MoReTe4 (P-6m2)

This crystal was built from MoReS4 (P-6m2; itself made from MoS2 by substitution) by replacing S by Te.

The geometry is from rVV10 (our DFT code, 420 eV cutoff) under symmetry constraints. Single-point runs followed with r2SCAN+rVV10 (VASP) and LDA (VASP).

Computing times, on virtual CPUs of a shared Intel Xeon (Granite Rapids) server
Method | k-points | One run
rVV10 (our DFT code) | 11×11×3 | 3.6 min on 1 CPU
LDA (VASP) | 11×11×3 | not given
r2SCAN+rVV10 (VASP) | 11×11×3 | not given
One run is the wall time to compute the 6-atom cell from scratch, at fixed geometry with those k-points, plus any analysis of its bands, orbitals and charges, which differs between methods.

A machine-learned potential finds that this structure, once disturbed, distorts and gains at least 59 meV per atom. The density of states is a broadened average over interpolated bands, and can be 20% or more from the value at the Fermi level itself. The spins were started parallel, and another order may lie lower. The geometry comes from the rVV10 functional, which tends to make lattice constants too large, by up to about 3%.

The crystal is hexagonal (P-6m2). Its primitive cell in extended XYZ format, in Å:
6
Lattice="3.6622 0 0 -1.8311 3.1716 0 0 0 13.8612" pbc="T T T"
Te 1.831 1.057 5.207
Te 0 2.114 1.801
Te 1.831 1.057 8.655
Te 0 2.114 12.061
Mo 1.831 1.057 0
Re 0 2.114 6.931

In rVV10 it is unstable against its elements.

Property | rVV10 | r2SCAN+rVV10 | LDA
Formation energy (eV/atom) | 0.050 | n/a | n/a
Spin moment per atom (μB) | 0.08 | 0.16 | 0.00
Volume per atom (Å³) | 26.83 | n/a | n/a
Density of states at E_F (states/eV per atom) | 0.65 | 0.36 | 0.70

It has no band gap in rVV10, and the states at the Fermi level are mainly Re d and Mo d.